Relaxed structures: KZn4As3

One point defect at a time was put into KZn4As3: Zn-on-As antisite (8-fold site); K vacancy. The perfect cell has 32 atoms. Its lattice was held, and the atoms relaxed.

A neutral Zn-on-As antisite (8-fold site) in KZn4As3 (P4/mmm), 32-atom cell, relaxed in r2SCAN (VASP):
{"group": "I4/mmm", "cell": {"a": 8.252, "c": 20.425}, "sites": [["As", "2b", 0, 0, 0.5], ["As", "4c", 0, 0.5, 0], ["As", "16m", 0.2473, 0.2473, 0.1465], ["K", "4d", 0, 0.5, 0.25], ["K", "4e", 0, 0, 0.248], ["Zn", "2a", 0, 0, 0], ["Zn", "16n", 0, 0.2438, 0.074], ["Zn", "16n", 0, 0.2515, 0.4189]]}

A neutral Zn-on-As antisite (8-fold site) in KZn4As3 (P4/mmm), 32-atom cell, relaxed in PBEsol (GPAW):
{"group": "I4/mmm", "cell": {"a": 8.196, "c": 20.124}, "sites": [["As", "2b", 0, 0, 0.5], ["As", "4c", 0, 0.5, 0], ["As", "16m", 0.2472, 0.2472, 0.1489], ["K", "4d", 0, 0.5, 0.25], ["K", "4e", 0, 0, 0.2484], ["Zn", "2a", 0, 0, 0], ["Zn", "16n", 0, 0.2427, 0.0747], ["Zn", "16n", 0, 0.2514, 0.4182]]}

A neutral K vacancy in KZn4As3 (P4/mmm), 32-atom cell, relaxed in r2SCAN (VASP):
{"group": "I4/mmm", "cell": {"a": 8.252, "c": 20.425}, "sites": [["As", "4d", 0, 0.5, 0.25], ["As", "4e", 0, 0, 0.2545], ["As", "16m", 0.2454, 0.2454, 0.1013], ["K", "2a", 0, 0, 0], ["K", "4c", 0, 0.5, 0], ["Zn", "16n", 0, 0.2478, 0.1724], ["Zn", "16n", 0, 0.2501, 0.3349]]}

A neutral K vacancy in KZn4As3 (P4/mmm), 32-atom cell, relaxed in PBEsol (GPAW):
{"group": "I4/mmm", "cell": {"a": 8.196, "c": 20.124}, "sites": [["As", "4d", 0, 0.5, 0.25], ["As", "4e", 0, 0, 0.2548], ["As", "16m", 0.2458, 0.2458, 0.0989], ["K", "2a", 0, 0, 0], ["K", "4c", 0, 0.5, 0], ["Zn", "16n", 0, 0.2466, 0.1715], ["Zn", "16n", 0, 0.2513, 0.335]]}
